Relaxed structures: Zn4S3Te

In Zn4S3Te, a fraction x of the Te atoms was replaced by Se. Every composition used one cell of 16 atoms with 2 of these sites, and the atoms and the lattice relaxed.

Zn4S3Te (Cm), relaxed in PBEsol (GPAW):
{"group": "Cm", "cell": {"a": 6.772, "b": 3.913, "c": 12.997, "beta": 100.03}, "sites": [["S", "2a", 0.1828, 0, 0.5485], ["S", "2a", 0.1917, 0.5, 0.0752], ["S", "2a", 0.4373, 0, 0.312], ["Te", "2a", 0.4387, 0.5, 0.816], ["Zn", "2a", 0.0067, 0, 0.0199], ["Zn", "2a", 0.2426, 0, 0.7279], ["Zn", "2a", 0.2523, 0.5, 0.2569], ["Zn", "2a", 0.4979, 0, 0.4937]]}

Zn8S6TeSe (Pm), relaxed in PBEsol (GPAW):
{"group": "Pm", "cell": {"a": 6.703, "b": 3.876, "c": 12.864, "beta": 100.07}, "sites": [["S", "1a", 0.3067, 0, 0.9279], ["S", "1a", 0.5623, 0, 0.6874], ["S", "1a", 0.8182, 0, 0.4491], ["S", "1b", 0.063, 0.5, 0.6886], ["S", "1b", 0.3126, 0.5, 0.4456], ["S", "1b", 0.8127, 0.5, 0.9296], ["Se", "1a", 0.0626, 0, 0.1855], ["Te", "1b", 0.5615, 0.5, 0.1846], ["Zn", "1a", 0.2476, 0, 0.7448], ["Zn", "1a", 0.4997, 0, 0.5029], ["Zn", "1a", 0.7703, 0, 0.268], ["Zn", "1a", 0.996, 0, 0.9906], ["Zn", "1b", 0.0023, 0.5, 0.5059], ["Zn", "1b", 0.241, 0.5, 0.2629], ["Zn", "1b", 0.4944, 0.5, 0.9811], ["Zn", "1b", 0.749, 0.5, 0.7455]]}

Zn4S3Se (Cm), relaxed in PBEsol (GPAW):
{"group": "Cm", "cell": {"a": 6.64, "b": 3.836, "c": 12.728, "beta": 100.03}, "sites": [["S", "2a", 0.1856, 0, 0.5568], ["S", "2a", 0.1891, 0.5, 0.0674], ["S", "2a", 0.4374, 0, 0.3121], ["Se", "2a", 0.438, 0.5, 0.814], ["Zn", "2a", 0.0028, 0, 0.0083], ["Zn", "2a", 0.2471, 0, 0.7412], ["Zn", "2a", 0.2509, 0.5, 0.2527], ["Zn", "2a", 0.4992, 0, 0.4975]]}
